Relaxed structures: ZrTiGe2

Hydrostatic pressure was applied to ZrTiGe2. The atoms and the lattice relaxed at each pressure.

ZrTiGe2 (Pmmn), at 3 GPa, relaxed in PBEsol (GPAW):
{"group": "Pmmn", "origin": 2, "cell": {"a": 3.76, "b": 7.434, "c": 4.802}, "sites": [["Ge", "4e", 0.25, 0.5092, 0.722], ["Ti", "2a", 0.25, 0.25, 0.3091], ["Zr", "2b", 0.25, 0.75, 0.1917]]}

ZrTiGe2 (Pmmn), at 6 GPa, relaxed in PBEsol (GPAW):
{"group": "Pmmn", "origin": 2, "cell": {"a": 3.736, "b": 7.406, "c": 4.747}, "sites": [["Ge", "4e", 0.25, 0.509, 0.7225], ["Ti", "2a", 0.25, 0.25, 0.3082], ["Zr", "2b", 0.25, 0.75, 0.1919]]}

ZrTiGe2 (Pmmn), at 9 GPa, relaxed in PBEsol (GPAW):
{"group": "Pmmn", "origin": 2, "cell": {"a": 3.714, "b": 7.38, "c": 4.698}, "sites": [["Ge", "4e", 0.25, 0.5088, 0.723], ["Ti", "2a", 0.25, 0.25, 0.3071], ["Zr", "2b", 0.25, 0.75, 0.1923]]}
